Relaxed structures: In3AlAsSb3

In In3AlAsSb3, every As atom was replaced by N or P. Each began in the structure of In3AlAsSb3, and the atoms and the lattice relaxed within its symmetry.

In3AlAsSb3 (Amm2), relaxed in rVV10 (VASP):
{"group": "Amm2", "cell": {"a": 4.561, "b": 9.13, "c": 12.916}, "sites": [["Al", "2b", 0.5, 0, 0.0001], ["As", "2a", 0, 0, 0.6246], ["In", "2b", 0.5, 0, 0.5078], ["In", "4d", 0, 0.2418, 0.7458], ["Sb", "2a", 0, 0, 0.1167], ["Sb", "4e", 0.5, 0.2416, 0.8796]]}

In3AlAsSb3 (Amm2), relaxed in MS-PBEl (VASP):
{"group": "Amm2", "cell": {"a": 4.508, "b": 9.019, "c": 12.755}, "sites": [["Al", "2b", 0.5, 0, 0.0004], ["As", "2a", 0, 0, 0.6243], ["In", "2b", 0.5, 0, 0.5073], ["In", "4d", 0, 0.2413, 0.7459], ["Sb", "2a", 0, 0, 0.1182], ["Sb", "4e", 0.5, 0.2423, 0.879]]}

In3AlAsSb3 (Amm2), relaxed in r2SCAN+SOC (our DFT code):
{"group": "Amm2", "cell": {"a": 4.486, "b": 8.978, "c": 12.703}, "sites": [["Al", "2b", 0.5, 0, 0], ["As", "2a", 0, 0, 0.6245], ["In", "2b", 0.5, 0, 0.5081], ["In", "4d", 0, 0.2413, 0.7457], ["Sb", "2a", 0, 0, 0.1172], ["Sb", "4e", 0.5, 0.2421, 0.8794]]}

In3AlAsSb3 (Amm2), relaxed in HSE12s (our DFT code):
{"group": "Amm2", "cell": {"a": 4.478, "b": 8.961, "c": 12.674}, "sites": [["Al", "2b", 0.5, 0, 0.0001], ["As", "2a", 0, 0, 0.6244], ["In", "2b", 0.5, 0, 0.5078], ["In", "4d", 0, 0.2413, 0.7458], ["Sb", "2a", 0, 0, 0.1174], ["Sb", "4e", 0.5, 0.242, 0.8793]]}

In3AlNSb3 (Amm2), relaxed in PBEsol (our DFT code):
{"group": "Amm2", "cell": {"a": 4.175, "b": 8.601, "c": 12.302}, "sites": [["Al", "2b", 0.5, 0, 0.9929], ["In", "2b", 0.5, 0, 0.5394], ["In", "4d", 0, 0.2108, 0.73], ["N", "2a", 0, 0, 0.6278], ["Sb", "2a", 0, 0, 0.1205], ["Sb", "4e", 0.5, 0.2474, 0.3797]]}

In3AlNSb3 (Amm2), relaxed in MS-PBEl (VASP):
{"group": "Amm2", "cell": {"a": 4.241, "b": 8.674, "c": 12.376}, "sites": [["Al", "2b", 0.5, 0, 0.9942], ["In", "2b", 0.5, 0, 0.5379], ["In", "4d", 0, 0.2121, 0.7307], ["N", "2a", 0, 0, 0.6282], ["Sb", "2a", 0, 0, 0.1201], ["Sb", "4e", 0.5, 0.2489, 0.3792]]}

In3AlNSb3 (Amm2), relaxed in HSE06 (our DFT code):
{"group": "Amm2", "cell": {"a": 4.232, "b": 8.626, "c": 12.23}, "sites": [["Al", "2b", 0.5, 0, 0.9965], ["In", "2b", 0.5, 0, 0.5349], ["In", "4d", 0, 0.2104, 0.7308], ["N", "2a", 0, 0, 0.6275], ["Sb", "2a", 0, 0, 0.1211], ["Sb", "4e", 0.5, 0.2479, 0.8792]]}

In3AlNSb3 (Amm2), relaxed in HSE12s (our DFT code):
{"group": "Amm2", "cell": {"a": 4.22, "b": 8.613, "c": 12.218}, "sites": [["Al", "2b", 0.5, 0, 0.9961], ["In", "2b", 0.5, 0, 0.5356], ["In", "4d", 0, 0.2102, 0.7305], ["N", "2a", 0, 0, 0.6277], ["Sb", "2a", 0, 0, 0.1211], ["Sb", "4e", 0.5, 0.2483, 0.8792]]}

In3AlPSb3 (Amm2), relaxed in rVV10 (VASP):
{"group": "Amm2", "cell": {"a": 4.513, "b": 9.046, "c": 12.803}, "sites": [["Al", "2b", 0.5, 0, 0.0002], ["In", "2b", 0.5, 0, 0.5122], ["In", "4d", 0, 0.2359, 0.7433], ["P", "2a", 0, 0, 0.6243], ["Sb", "2a", 0, 0, 0.1176], ["Sb", "4e", 0.5, 0.242, 0.8796]]}

In3AlPSb3 (Amm2), relaxed in MS-PBEl (VASP):
{"group": "Amm2", "cell": {"a": 4.47, "b": 8.948, "c": 12.656}, "sites": [["Al", "2b", 0.5, 0, 0], ["In", "2b", 0.5, 0, 0.5115], ["In", "4d", 0, 0.2369, 0.7439], ["P", "2a", 0, 0, 0.6245], ["Sb", "2a", 0, 0, 0.1183], ["Sb", "4e", 0.5, 0.243, 0.8789]]}

In3AlPSb3 (Amm2), relaxed in r2SCAN+SOC (our DFT code):
{"group": "Amm2", "cell": {"a": 4.446, "b": 8.908, "c": 12.603}, "sites": [["Al", "2b", 0.5, 0, 0], ["In", "2b", 0.5, 0, 0.5121], ["In", "4d", 0, 0.2363, 0.7435], ["P", "2a", 0, 0, 0.6244], ["Sb", "2a", 0, 0, 0.1178], ["Sb", "4e", 0.5, 0.2425, 0.8793]]}

In3AlPSb3 (Amm2), relaxed in HSE06 (our DFT code):
{"group": "Amm2", "cell": {"a": 4.441, "b": 8.898, "c": 12.587}, "sites": [["Al", "2b", 0.5, 0, 0.0002], ["In", "2b", 0.5, 0, 0.5118], ["In", "4d", 0, 0.2362, 0.7436], ["P", "2a", 0, 0, 0.6242], ["Sb", "2a", 0, 0, 0.118], ["Sb", "4e", 0.5, 0.2424, 0.8793]]}

In3AlPSb3 (Amm2), relaxed in HSE12s (our DFT code):
{"group": "Amm2", "cell": {"a": 4.437, "b": 8.89, "c": 12.575}, "sites": [["Al", "2b", 0.5, 0, 0.0002], ["In", "2b", 0.5, 0, 0.5118], ["In", "4d", 0, 0.2362, 0.7436], ["P", "2a", 0, 0, 0.6242], ["Sb", "2a", 0, 0, 0.118], ["Sb", "4e", 0.5, 0.2424, 0.8793]]}

In3AlPSb3 (Amm2), held on the lattice of In3AlAsSb3, relaxed in r2SCAN (our DFT code):
{"group": "Amm2", "cell": {"a": 4.493, "b": 8.987, "c": 12.671}, "sites": [["Al", "2b", 0.5, 0, 0.0001], ["In", "2b", 0.5, 0, 0.5119], ["In", "4d", 0, 0.2362, 0.7437], ["P", "2a", 0, 0, 0.6244], ["Sb", "2a", 0, 0, 0.1177], ["Sb", "4e", 0.5, 0.2421, 0.8792]]}

In3AlPSb3 (Amm2), held on the lattice of In3AlAsSb3, relaxed in PBEsol (our DFT code):
{"group": "Amm2", "cell": {"a": 4.478, "b": 8.952, "c": 12.606}, "sites": [["Al", "2b", 0.5, 0, 0.0003], ["In", "2b", 0.5, 0, 0.5121], ["In", "4d", 0, 0.2359, 0.7436], ["P", "2a", 0, 0, 0.6242], ["Sb", "2a", 0, 0, 0.1181], ["Sb", "4e", 0.5, 0.2425, 0.8791]]}

In3AlPSb3 (Amm2), held on the lattice of In3AlAsSb3, relaxed in MS-PBEl (VASP):
{"group": "Amm2", "cell": {"a": 4.517, "b": 9.03, "c": 12.731}, "sites": [["Al", "2b", 0.5, 0, 0.9993], ["In", "2b", 0.5, 0, 0.5124], ["In", "4d", 0, 0.2377, 0.7439], ["P", "2a", 0, 0, 0.6253], ["Sb", "2a", 0, 0, 0.1174], ["Sb", "4e", 0.5, 0.2434, 0.8788]]}

In3AlPSb3 (Amm2), held on the lattice of In3AlAsSb3, relaxed in HSE06 (our DFT code):
{"group": "Amm2", "cell": {"a": 4.489, "b": 8.974, "c": 12.655}, "sites": [["Al", "2b", 0.5, 0, 0.0002], ["In", "2b", 0.5, 0, 0.5118], ["In", "4d", 0, 0.2361, 0.7437], ["P", "2a", 0, 0, 0.6243], ["Sb", "2a", 0, 0, 0.1179], ["Sb", "4e", 0.5, 0.2421, 0.8792]]}

In3AlPSb3 (Amm2), held on the lattice of In3AlAsSb3, relaxed in HSE12s (our DFT code):
{"group": "Amm2", "cell": {"a": 4.484, "b": 8.966, "c": 12.643}, "sites": [["Al", "2b", 0.5, 0, 0.0002], ["In", "2b", 0.5, 0, 0.5118], ["In", "4d", 0, 0.2361, 0.7437], ["P", "2a", 0, 0, 0.6243], ["Sb", "2a", 0, 0, 0.1179], ["Sb", "4e", 0.5, 0.2422, 0.8792]]}
